Relaxed structures: TiO2

Biaxial strain was applied to TiO2 in the (110) plane. Positive strain is tensile. The atoms and the rest of the lattice relaxed, so that the only stress is the imposed one.

TiO2 (P42/mnm), -1.2% biaxial strain in the (110) plane, relaxed in PBE (Quantum ESPRESSO):
{"group": "Cmmm", "cell": {"a": 6.492, "b": 6.598, "c": 2.93}, "sites": [["O", "4h", 0.1956, 0, 0.5], ["O", "4i", 0, 0.3042, 0], ["Ti", "2a", 0, 0, 0], ["Ti", "2c", 0, 0.5, 0.5]]}

TiO2 (P42/mnm), +1.2% biaxial strain in the (110) plane, relaxed in PBE (Quantum ESPRESSO):
{"group": "Cmmm", "cell": {"a": 6.543, "b": 6.649, "c": 3.001}, "sites": [["O", "4g", 0.194, 0.5, 0], ["O", "4j", 0, 0.1941, 0.5], ["Ti", "2a", 0, 0, 0], ["Ti", "2c", 0, 0.5, 0.5]]}

TiO2 (P42/mnm), +2.4% biaxial strain in the (110) plane, relaxed in PBE (Quantum ESPRESSO):
{"group": "Cmmm", "cell": {"a": 6.516, "b": 6.728, "c": 3.036}, "sites": [["O", "4g", 0.1932, 0.5, 0], ["O", "4j", 0, 0.1933, 0.5], ["Ti", "2a", 0, 0, 0], ["Ti", "2c", 0, 0.5, 0.5]]}

TiO2 (P42/mnm), +2.4% biaxial strain in the (110) plane, other dimensions held, relaxed in PBE (Quantum ESPRESSO):
{"group": "Cmmm", "cell": {"a": 6.57, "b": 6.728, "c": 3.036}, "sites": [["O", "4g", 0.1929, 0.5, 0], ["O", "4j", 0, 0.1928, 0.5], ["Ti", "2a", 0, 0, 0], ["Ti", "2c", 0, 0.5, 0.5]]}
